Relaxed structures: CsNa2BO3

In CsNa2BO3, a fraction x of the Cs atoms was replaced by Rb. Every composition used one cell of 14 atoms with 2 of these sites, and the atoms and the lattice relaxed.

CsNa2BO3 (Pmmn), relaxed in PBE (VASP):
{"group": "Pmmn", "origin": 2, "cell": {"a": 5.861, "b": 6.324, "c": 5.679}, "sites": [["B", "2b", 0.25, 0.75, 0.7815], ["Cs", "2a", 0.25, 0.25, 0.8738], ["Na", "4e", 0.25, 0.5187, 0.3605], ["O", "2b", 0.25, 0.75, 0.0267], ["O", "4f", 0.0445, 0.75, 0.6515]]}

RbNa2BO3 (Pmmn), relaxed in PBE (VASP):
{"group": "Pmmn", "origin": 2, "cell": {"a": 5.741, "b": 6.197, "c": 5.632}, "sites": [["B", "2b", 0.25, 0.75, 0.7874], ["Na", "4e", 0.25, 0.5191, 0.3656], ["O", "2b", 0.25, 0.75, 0.0344], ["O", "4f", 0.0406, 0.75, 0.6568], ["Rb", "2a", 0.25, 0.25, 0.8946]]}
